Relaxed structures: CoSi

In CoSi, every Co atom was replaced by Fe, Ni or Ir. Each began in the structure of CoSi, and the atoms and the lattice relaxed within its symmetry.

IrSi (P213), held on the lattice of CoSi, relaxed in PBE (GPAW):
{"group": "P2_13", "cell": {"a": 4.441}, "sites": [["Ir", "4a", 0.1623, 0.1623, 0.1623], ["Si", "4a", 0.1565, 0.3435, 0.6565]]}
